Relaxed structures: NbRu2Zn

In NbRu2Zn, a fraction x of the Nb atoms was replaced by V. Every composition used one cell of 12 atoms with 3 of these sites, and the atoms and the lattice relaxed.

NbRu2Zn (Immm), relaxed in r2SCAN:
{"group": "Immm", "cell": {"a": 4.345, "b": 4.348, "c": 6.142}, "sites": [["Nb", "2a", 0, 0, 0], ["Ru", "4j", 0, 0.5, 0.2498], ["Zn", "2c", 0, 0, 0.5]]}

NbRu2Zn (Immm), relaxed in PBEsol:
{"group": "Immm", "cell": {"a": 4.322, "b": 4.324, "c": 6.108}, "sites": [["Nb", "2a", 0, 0, 0], ["Ru", "4j", 0, 0.5, 0.2498], ["Zn", "2c", 0, 0, 0.5]]}

NbRu2Zn (Immm), relaxed in r2SCAN+SOC:
{"group": "Immm", "cell": {"a": 4.346, "b": 4.348, "c": 6.142}, "sites": [["Nb", "2a", 0, 0, 0], ["Ru", "4j", 0, 0.5, 0.2498], ["Zn", "2c", 0, 0, 0.5]]}

NbRu2Zn (Immm), relaxed in HSE06:
{"group": "Immm", "cell": {"a": 4.334, "b": 4.337, "c": 6.126}, "sites": [["Nb", "2a", 0, 0, 0], ["Ru", "4j", 0, 0.5, 0.2498], ["Zn", "2c", 0, 0, 0.5]]}

NbRu2Zn (Immm), relaxed in HSE03:
{"group": "Immm", "cell": {"a": 4.336, "b": 4.34, "c": 6.129}, "sites": [["Nb", "2a", 0, 0, 0], ["Ru", "4j", 0, 0.5, 0.2498], ["Zn", "2c", 0, 0, 0.5]]}

Nb2VRu6Zn3 (Immm), relaxed in PBEsol:
{"group": "Immm", "cell": {"a": 4.284, "b": 6.059, "c": 12.828}, "sites": [["Nb", "4i", 0, 0, 0.3353], ["Ru", "4h", 0, 0.2637, 0.5], ["Ru", "8l", 0, 0.2434, 0.1623], ["V", "2a", 0, 0, 0], ["Zn", "2d", 0, 0.5, 0], ["Zn", "4j", 0, 0.5, 0.3279]]}

Nb2VRu6Zn3 (Immm), relaxed in r2SCAN+SOC:
{"group": "Immm", "cell": {"a": 4.306, "b": 6.09, "c": 12.897}, "sites": [["Nb", "4i", 0, 0, 0.3352], ["Ru", "4h", 0, 0.2634, 0.5], ["Ru", "8l", 0, 0.2435, 0.1624], ["V", "2a", 0, 0, 0], ["Zn", "2d", 0, 0.5, 0], ["Zn", "4j", 0, 0.5, 0.3282]]}

Nb2VRu6Zn3 (Immm), relaxed in HSE06:
{"group": "Immm", "cell": {"a": 4.295, "b": 6.07, "c": 12.859}, "sites": [["Nb", "4i", 0, 0, 0.3352], ["Ru", "4h", 0, 0.2626, 0.5], ["Ru", "8l", 0, 0.2441, 0.1626], ["V", "2a", 0, 0, 0], ["Zn", "2d", 0, 0.5, 0], ["Zn", "4j", 0, 0.5, 0.3285]]}

Nb2VRu6Zn3 (Immm), relaxed in HSE03:
{"group": "Immm", "cell": {"a": 4.298, "b": 6.073, "c": 12.869}, "sites": [["Nb", "4i", 0, 0, 0.3352], ["Ru", "4h", 0, 0.2626, 0.5], ["Ru", "8l", 0, 0.244, 0.1626], ["V", "2a", 0, 0, 0], ["Zn", "2d", 0, 0.5, 0], ["Zn", "4j", 0, 0.5, 0.3286]]}

NbV2Ru6Zn3 (Immm), relaxed in PBEsol:
{"group": "Immm", "cell": {"a": 4.243, "b": 5.997, "c": 12.711}, "sites": [["Nb", "2a", 0, 0, 0], ["Ru", "4h", 0, 0.2379, 0.5], ["Ru", "8l", 0, 0.2559, 0.1705], ["V", "4i", 0, 0, 0.3309], ["Zn", "2d", 0, 0.5, 0], ["Zn", "4j", 0, 0.5, 0.3379]]}

NbV2Ru6Zn3 (Immm), relaxed in HSE06:
{"group": "Immm", "cell": {"a": 4.251, "b": 6.004, "c": 12.739}, "sites": [["Nb", "2a", 0, 0, 0], ["Ru", "4h", 0, 0.239, 0.5], ["Ru", "8l", 0, 0.2556, 0.1704], ["V", "4i", 0, 0, 0.3312], ["Zn", "2d", 0, 0.5, 0], ["Zn", "4j", 0, 0.5, 0.3375]]}

NbV2Ru6Zn3 (Immm), relaxed in HSE03:
{"group": "Immm", "cell": {"a": 4.254, "b": 6.009, "c": 12.747}, "sites": [["Nb", "2a", 0, 0, 0], ["Ru", "4h", 0, 0.239, 0.5], ["Ru", "8l", 0, 0.2556, 0.1704], ["V", "4i", 0, 0, 0.3312], ["Zn", "2d", 0, 0.5, 0], ["Zn", "4j", 0, 0.5, 0.3374]]}

VRu2Zn (Immm), relaxed in r2SCAN:
{"group": "Immm", "cell": {"a": 4.216, "b": 4.217, "c": 5.959}, "sites": [["Ru", "4j", 0, 0.5, 0.2499], ["V", "2a", 0, 0, 0], ["Zn", "2c", 0, 0, 0.5]]}

VRu2Zn (started in Immm), relaxed in PBEsol:
{"group": "I4/mmm", "cell": {"a": 4.198, "c": 5.933}, "sites": [["Ru", "4d", 0, 0.5, 0.25], ["V", "2a", 0, 0, 0], ["Zn", "2b", 0, 0, 0.5]]}

VRu2Zn (Immm), relaxed in r2SCAN+SOC:
{"group": "Immm", "cell": {"a": 4.216, "b": 4.217, "c": 5.96}, "sites": [["Ru", "4j", 0, 0.5, 0.25], ["V", "2a", 0, 0, 0], ["Zn", "2c", 0, 0, 0.5]]}

VRu2Zn (Immm), relaxed in HSE06:
{"group": "Immm", "cell": {"a": 4.203, "b": 4.205, "c": 5.937}, "sites": [["Ru", "4j", 0, 0.5, 0.2499], ["V", "2a", 0, 0, 0], ["Zn", "2c", 0, 0, 0.5]]}

VRu2Zn (Immm), relaxed in HSE03:
{"group": "Immm", "cell": {"a": 4.206, "b": 4.208, "c": 5.942}, "sites": [["Ru", "4j", 0, 0.5, 0.2499], ["V", "2a", 0, 0, 0], ["Zn", "2c", 0, 0, 0.5]]}
